Orthorhombic HfNbZr2S8 from first principles

HfNbZr2S8 was derived from HfZrO4 (I-4m2; itself made from ZrO2 by substitution) by replacing 50% of the Hf by Ti in an ordered pattern, then replacing O by S, then replacing Ti by Nb.

We optimised the atoms and lattice with plane-wave PBE in VASP, keeping the symmetry. For comparison we relaxed it with the machine-learned potential PET-MAD-S 1.6.

Computing times, on virtual CPUs of a shared server
Method | k-points | One run
PBE (VASP) | 5×4×5 | not given
r2SCAN (GPAW) | 5×4×5 | 13 min on 8 CPUs
PET-MAD-S 1.6 | n/a | under 1 s on 1 CPU
One run is the wall time to compute the 12-atom cell from scratch, at fixed geometry with those k-points, plus any analysis of its bands, orbitals and charges, which differs between methods.

The density of states is a broadened average over interpolated bands, and can be 20% or more from the value at the Fermi level itself. The orbitals' densities at the program's own Fermi level add up to more than the PBE density of states. Two such values in three are over 10% too low, and some by half. The formation energy's elemental references include the S8 molecule.

Formation energy (eV/atom): PBE gives −1.265, PET-MAD-S 1.6 gives −1.535
Volume per atom (Å³): PBE gives 22.75, PET-MAD-S 1.6 gives 22.60
Density of states within 0.4 eV of E_F (states/eV per atom): PBE gives 0.33

It has no band gap in PBE, and the states at the Fermi level are mainly Nb d and Zr d. The tight-binding model GFN1-xTB disagrees on the density of states within 0.4 eV of E_F, giving 0.56 states/eV per atom.

At 0 K, PET-MAD-S 1.6 finds it unstable, with imaginary vibration at the zone centre (down to 28i cm⁻¹).

The crystal is orthorhombic (C222). Its primitive cell in extended XYZ format, in Å:
12
Lattice="0 0 -7.128 0 -7.1237 0 -5.3756 0 -3.564" pbc="T T T"
S -2.556 -3.537 -3.547
S -2.556 -0.025 -7.145
S -2.819 -0.025 -3.547
S -2.819 -3.537 -7.145
S -0.225 -1.781 -1.782
S -0.169 -5.343 -5.346
S -5.15 -1.781 -8.91
S -5.206 -5.343 -5.346
Zr 0 -7.116 0
Zr 0 -3.569 -3.564
Nb -2.688 -1.781 -1.782
Hf -2.688 -5.343 -5.346